Relaxed structures: CaCuPtO4

In CaCuPtO4, one O atom in 16 (4-fold site) was replaced by F or Cl. All runs used one cell of 28 atoms, in which the atoms and the lattice relaxed.

CaCuPtO4 (Imma), spin-polarized, relaxed in r2SCAN (VASP):
{"group": "Imma", "cell": {"a": 5.979, "b": 6.289, "c": 9.522}, "sites": [["Ca", "4e", 0, 0.25, 0.6574], ["Cu", "4c", 0.25, 0.25, 0.25], ["O", "8h", 0, 0.0447, 0.2117], ["O", "8i", 0.2132, 0.25, 0.9871], ["Pt", "4a", 0, 0, 0]]}

CaCuPtO4 (Imma), spin-polarized, relaxed in PBEsol (VASP):
{"group": "Imma", "cell": {"a": 6.006, "b": 6.3, "c": 9.365}, "sites": [["Ca", "4e", 0, 0.25, 0.662], ["Cu", "4c", 0.25, 0.25, 0.25], ["O", "8h", 0, 0.0492, 0.2128], ["O", "8i", 0.2084, 0.25, 0.9781], ["Pt", "4a", 0, 0, 0]]}

F substituting for O (4-fold site) in CaCuPtO4 (Imma), 1 in 16, spin-polarized, relaxed in r2SCAN (VASP):
28
Lattice="-5.7398 0 0 0 -6.0991 -0.0735 0 0.0976 9.9831" pbc="T T T"
O -4.41 -1.963 0.114
O -1.33 -1.963 0.114
Ca -2.87 -4.108 1.315
F 0 -3.605 2.013
O 0 -0.395 1.956
Cu -4.182 -1.308 2.431
Cu -1.558 -1.308 2.431
O -2.87 -5.693 2.897
O -2.87 -2.554 2.963
Ca 0 -5.149 3.707
Pt -2.87 -5.64 4.912
O -4.207 -1.04 4.884
O -1.532 -1.04 4.884
Pt -2.87 -2.605 4.991
O -4.211 -4.101 5.052
O -1.529 -4.101 5.052
Ca 0 -1.818 6.341
O -2.87 -5.622 6.936
O -2.87 -2.782 7.021
Cu -4.302 -4.505 7.434
Cu -1.437 -4.505 7.434
O 0 -0.144 7.888
O 0 -3.363 7.968
Ca -2.87 -1.132 8.574
O -4.399 -4.901 9.779
O -1.341 -4.901 9.779
Pt 0 -3.378 9.93
Pt 0 -0.3 9.92

F substituting for O (4-fold site) in CaCuPtO4 (Imma), 1 in 16, spin-polarized, relaxed in PBEsol (VASP):
28
Lattice="-5.6715 0 0 0 -6.095 -0.0584 0 0.0729 9.9822" pbc="T T T"
O -4.355 -1.952 0.132
O -1.317 -1.952 0.132
Ca -2.836 -4.142 1.341
F 0 -3.612 2.022
O 0 -0.389 1.955
Cu -4.14 -1.332 2.431
Cu -1.532 -1.332 2.431
O -2.836 -5.691 2.927
O -2.836 -2.568 2.961
Ca 0 -5.158 3.713
Pt -2.836 -5.648 4.924
O -4.161 -1.051 4.872
O -1.51 -1.051 4.872
Pt -2.836 -2.61 4.981
O -4.159 -4.108 5.054
O -1.513 -4.108 5.054
Ca 0 -1.844 6.358
O -2.836 -5.627 6.934
O -2.836 -2.731 6.985
Cu -4.255 -4.514 7.447
Cu -1.417 -4.514 7.447
O 0 -0.226 7.925
O 0 -3.376 7.99
Ca -2.836 -1.139 8.567
O -4.347 -4.921 9.791
O -1.324 -4.921 9.791
Pt 0 -3.395 9.948
Pt 0 -0.324 9.93

Cl substituting for O (4-fold site) in CaCuPtO4 (Imma), 1 in 16, spin-polarized, relaxed in r2SCAN (VASP):
28
Lattice="-5.8075 0 0 0 -6.1566 0.022 0 -0.0333 9.9796" pbc="T T T"
O -4.483 -1.888 0.074
O -1.324 -1.888 0.074
Ca -2.904 -4.284 1.447
O 0 -0.362 1.959
Cl 0 -3.455 2.323
Cu -4.197 -1.309 2.372
Cu -1.611 -1.309 2.372
O -2.904 -2.589 2.945
O -2.904 -5.907 2.984
Ca 0 -5.579 4.051
O -4.247 -1.152 4.948
O -1.561 -1.152 4.948
Pt -2.904 -5.796 5.008
Pt -2.904 -2.726 4.992
O -4.232 -4.245 5.059
O -1.575 -4.245 5.059
Ca 0 -1.995 6.379
O -2.904 -5.75 7.026
O -2.904 -2.907 7.014
Cu -4.349 -4.645 7.505
Cu -1.458 -4.645 7.505
O 0 -0.258 7.871
O 0 -3.521 7.987
Ca -2.904 -1.253 8.538
O -4.473 -5.004 9.847
O -1.335 -5.004 9.847
Pt 0 -0.361 9.9
Pt 0 -3.462 9.968

Cl substituting for O (4-fold site) in CaCuPtO4 (Imma), 1 in 16, spin-polarized, relaxed in PBEsol (VASP) (doubtful):
28
Lattice="-5.7229 0 0 0 -6.1371 0.0461 0 -0.0722 10.0129" pbc="T T T"
O -4.407 -1.887 0.11
O -1.316 -1.887 0.11
Ca -2.861 -4.312 1.481
O 0 -0.338 1.969
Cl 0 -3.446 2.335
Cu -4.152 -1.336 2.382
Cu -1.571 -1.336 2.382
O -2.861 -5.901 3.031
O -2.861 -2.601 2.957
Ca 0 -5.58 4.087
Pt -2.861 -5.782 5.04
Pt -2.861 -2.713 4.993
O -4.194 -1.154 4.955
O -1.529 -1.154 4.955
O -4.176 -4.228 5.07
O -1.547 -4.228 5.07
Ca 0 -2.051 6.412
O -2.861 -5.737 7.045
O -2.861 -2.818 6.983
Cu -4.287 -4.652 7.552
Cu -1.436 -4.652 7.552
O 0 -0.413 7.966
O 0 -3.551 8.052
Ca -2.861 -1.252 8.561
O -4.403 -5.041 9.903
O -1.32 -5.041 9.903
Pt 0 -3.497 10.031
Pt 0 -0.414 9.955
